Trigonal AuGaF6 from first principles

AuGaF6 was derived from CuAlF6 (R-3) by replacing Cu by Au, then replacing Al by Ga.

We optimised the atoms and lattice with plane-wave r2SCAN in our DFT code, keeping the symmetry. For comparison we relaxed it with the hybrid HSE06 (our DFT code), PBEsol (our DFT code) and the machine-learned potential PET-MAD-S 1.6.

Computing times, on virtual CPUs of a shared AMD EPYC server
Method | k-points | One run
r2SCAN (our DFT code) | 9×9×9 | 54 s on 1 CPU
PBEsol (our DFT code) | 9×9×9 | 34 s on 1 CPU
MS0 (VASP) | 9×9×9 | not given
HSE06 (our DFT code) | 7×7×7 | 61 s on 4 CPUs
PET-MAD-S 1.6 | n/a | under 1 s on 1 CPU
One run is the wall time to compute the 8-atom cell from scratch, at fixed geometry with those k-points, plus any analysis of its bands, orbitals and charges, which differs between methods.

HSE06 tends to make a metal's bands too wide and its moments too large, so a GGA is often nearer to measurement. The density of states is a broadened average over interpolated bands, and can be 20% or more from the value at the Fermi level itself. A review of the runs doubts the density of states from LDA (SIESTA), as the average over energy may be far from the value at the Fermi level itself, and can even change the other way.

data_AuGaF6
_symmetry_space_group_name_H-M 'R-3'
_symmetry_Int_Tables_number 148
_cell_length_a 5.058
_cell_length_b 5.058
_cell_length_c 14.016
_cell_angle_alpha 90
_cell_angle_beta 90
_cell_angle_gamma 120
loop_
_atom_site_label
_atom_site_fract_x
_atom_site_fract_y
_atom_site_fract_z
F1 0.0201 0.3686 0.2443
Ga1 0 0 0.5
Au1 0 0 0

At 0 K, r2SCAN finds it unstable, with imaginary vibration at the zone centre (down to 321i cm⁻¹).

Property | r2SCAN | HSE06 | PBEsol | PET-MAD-S 1.6
Formation energy (eV/atom) | −1.836 | −1.615 | −1.648 | −1.864
Volume per atom (Å³) | 12.94 | 14.46 | 13.34 | 12.71
Density of states at E_F (states/eV per atom) | 0.95 | 0.54 | 0.88 | n/a
Highest phonon at Γ (cm⁻¹) | 580 | 600 | 560 | 537

It has no band gap in r2SCAN, and the states at the Fermi level are mainly Au d and F p. It has none in HSE06 either. Local-orbital LDA in the program SIESTA disagrees on the volume per atom, giving 11.67 Å³. The hybrid HISS in our DFT code has no result, as its electronic state failed the program's own checks. The hybrid HSE06 in the program VASP has no result, as it failed a test of convergence.